Relaxed structures: C

One point defect at a time was put into pure C: C vacancy; C interstitial. The perfect cell has 32 atoms. Its lattice was held, and the atoms relaxed.

A neutral C vacancy in C (R-3m), 32-atom cell, spin-polarized, relaxed in rev-vdW-DF2 (VASP):
{"group": "R3m", "cell": {"a": 9.863, "c": 9.917}, "sites": [["C", "3a", 0, 0, 0.9152], ["C", "9b", 0.0015, 0.5008, 0.9168], ["C", "9b", 0.0834, 0.1669, 0.2507], ["C", "9b", 0.085, 0.17, 0.5831], ["C", "9b", 0.1668, 0.0834, 0.2506], ["C", "9b", 0.1669, 0.3338, 0.9168], ["C", "9b", 0.1671, 0.0835, 0.9161], ["C", "18c", 0.0836, 0.4162, 0.5831], ["C", "18c", 0.0864, 0.4188, 0.2501]]}

A neutral C interstitial in C (R-3m), 32-atom cell, relaxed in rev-vdW-DF2 (VASP):
{"group": "R3m", "cell": {"a": 9.863, "c": 9.917}, "sites": [["C", "3a", 0, 0, 0.172], ["C", "3a", 0, 0, 0.7497], ["C", "3a", 0, 0, 0.9075], ["C", "9b", 0.0018, 0.5009, 0.1574], ["C", "9b", 0.0794, 0.1589, 0.8289], ["C", "9b", 0.0831, 0.1662, 0.4865], ["C", "9b", 0.1669, 0.0835, 0.1685], ["C", "9b", 0.1669, 0.0835, 0.487], ["C", "9b", 0.1671, 0.3342, 0.16], ["C", "18c", 0.0825, 0.4152, 0.8299], ["C", "18c", 0.0834, 0.4151, 0.4939]]}
